Relaxed structures: Co3Cu

In Co3Cu, every Co atom was replaced by Al or Ni. Each began in the structure of Co3Cu, and the atoms and the lattice relaxed within its symmetry.

Co3Cu (I4/mmm), spin-polarized, relaxed in PBE (VASP):
{"group": "I4/mmm", "cell": {"a": 3.553, "c": 7.077}, "sites": [["Co", "2a", 0, 0, 0], ["Co", "4d", 0, 0.5, 0.25], ["Cu", "2b", 0, 0, 0.5]]}

Al3Cu (I4/mmm), relaxed in PBE (VASP):
{"group": "I4/mmm", "cell": {"a": 3.927, "c": 7.889}, "sites": [["Al", "2a", 0, 0, 0], ["Al", "4d", 0, 0.5, 0.25], ["Cu", "2b", 0, 0, 0.5]]}

Ni3Cu (I4/mmm), spin-polarized, relaxed in PBE (VASP):
{"group": "I4/mmm", "cell": {"a": 3.549, "c": 7.064}, "sites": [["Cu", "2b", 0, 0, 0.5], ["Ni", "2a", 0, 0, 0], ["Ni", "4d", 0, 0.5, 0.25]]}
